Relaxed structures: Au2CuPbTe4

In Au2CuPbTe4, every Te atom was replaced by S or Se. Each began in the structure of Au2CuPbTe4, and the atoms and the lattice relaxed within its symmetry.

Au2CuPbTe4 (I-42m), relaxed in PBEsol:
{"group": "I-42m", "cell": {"a": 6.256, "c": 12.409}, "sites": [["Au", "4d", 0, 0.5, 0.25], ["Cu", "2a", 0, 0, 0], ["Pb", "2b", 0, 0, 0.5], ["Te", "8i", 0.2205, 0.2205, 0.8706]]}

Au2CuPbS4 (I-42m), relaxed in HSE06:
{"group": "I-42m", "cell": {"a": 5.582, "c": 11.589}, "sites": [["Au", "4d", 0, 0.5, 0.25], ["Cu", "2a", 0, 0, 0], ["Pb", "2b", 0, 0, 0.5], ["S", "8i", 0.23, 0.23, 0.1227]]}

Au2CuPbSe4 (I-42m), relaxed in HSE06:
{"group": "I-42m", "cell": {"a": 5.857, "c": 12.063}, "sites": [["Au", "4d", 0, 0.5, 0.25], ["Cu", "2a", 0, 0, 0], ["Pb", "2b", 0, 0, 0.5], ["Se", "8i", 0.2291, 0.2291, 0.8754]]}
